Magnetic moments of RbNiBO3 (P212121)

The starting structure is that of CsCdBO3 (P213), with Cd replaced by Ni, and Cs replaced by Rb.

Method
VASP relaxed the atoms and the lattice in PBE+U, with PBE PAW potentials (B, O, Ni_pv, Rb_sv), a 520 eV cutoff, Gaussian smearing of 0.05 eV, U = 6.2 eV on Ni d and 3×3×3 k-points along the computed cell's own vectors. r2SCAN was run once at that geometry, with no U, from the same starting spins. The spins are collinear and spin–orbit coupling is left out, so no moment has an orbital part. An atom's moment is the part within a sphere round it, so the atoms' moments needn't add up to the cell's. In a test, such moments on V to Ni lay typically 0.2 to 0.4 μB from measured ordered moments. In a test, a search of spin orders like the one below ended with antiparallel spins for three in four known antiferromagnets, and with parallel ones for seven in eight ferromagnets.

Computing times, on virtual CPUs of a shared Intel Xeon server
Method | k-points | Work | Runs | Total CPU time
PBE+U (VASP) | 3×3×3 | 1 cell of 24 atoms, relaxed | 6 | 91 min
r2SCAN (VASP) | 3×3×3 | 1 cell of 24 atoms, fixed geometry | 1 | 42 min
A total includes any relaxation, mostly from another method's geometry, and further runs for band edges, spin states, other properties or references, whose cells and meshes can differ.

The relaxed crystal lies within 0.1 Å of the higher symmetry P213. In a test of crystals so near a higher symmetry, about one in twenty had stopped over 1 meV per atom short of its minimum. The PBE+U formation energy is against the pure elements, each relaxed by the same method but with no U on Ni. It includes the fitted corrections of Wang et al. (2021) that the Materials Project uses: −0.687 eV for each O and −2.541 eV for each Ni. In a test on known compounds, such values lay typically 0.05 eV per atom from measured enthalpies, and over 0.18 in one case of ten. It doesn't show whether the crystal is stable against other compounds.

Results
Net spin moment of the 24-atom cell: PBE+U gives 0.00 μB, r2SCAN gives 0.00 μB
Formation energy: PBE+U gives −2.114 eV/atom
Volume: PBE+U gives 14.28 Å³ per atom

In PBE+U the state given has antiparallel spins that cancel, and a gap at the computed k-points. Its spins started with sizes of 3 μB on Ni. The crystal was first relaxed from a start with parallel spins, and two other patterns of signs were then tried at that geometry. The lower lay 43 meV per atom of Ni below the first state, so it was relaxed in its turn and is the one given. The first had parallel spins, with a net moment of 8.00 μB for this cell. An order that wasn't tried may lie lower. The relaxation kept the symmetry of the atoms and their starting spins. Any distortions of under 0.02 Å were then averaged out. The crystal started in the space group P213 and ended in P212121. That change may belong to this one state at 0 K, and need not be seen in a sample.

Structure
The crystal is orthorhombic (P212121). Its 24-atom cell in POSCAR format:
RbNiBO3
1.0
7.0027 0 0
0 6.9885 0
0 0 7.0016
B O Ni Rb
4 12 4 4
Direct
0.6011 0.6002 0.6009
0.3989 0.1002 0.8991
0.1011 0.8998 0.3991
0.8989 0.3998 0.1009
0.5313 0.0926 0.7524
0.2478 0.0322 0.4056
0.5932 0.7464 0.4682
0.0313 0.4074 0.2476
0.7478 0.4678 0.5944
0.0932 0.7536 0.5318
0.4687 0.5926 0.7476
0.7522 0.5322 0.0944
0.4068 0.2464 0.0318
0.9687 0.9074 0.2524
0.2522 0.9678 0.9056
0.9068 0.2536 0.9682
0.6398 0.3601 0.8593
0.1398 0.1399 0.1407
0.8602 0.6399 0.3593
0.3602 0.8601 0.6407
0.6404 0.1403 0.3595
0.1404 0.3597 0.6405
0.3596 0.6403 0.1405
0.8596 0.8597 0.8595

Spin moments in μB, in the same order of atoms:
PBE+U: 0.00 0.00 0.00 0.00 0.00 0.00 −0.04 0.00 0.00 −0.04 0.00 0.00 0.04 0.00 0.00 0.04 1.78 1.78 −1.78 −1.78 0.00 0.00 0.00 0.00
r2SCAN: 0.00 0.00 0.00 0.00 0.00 0.00 −0.07 0.00 0.00 −0.07 0.00 0.00 0.07 0.00 0.00 0.07 1.64 1.64 −1.64 −1.64 0.00 0.00 0.00 0.00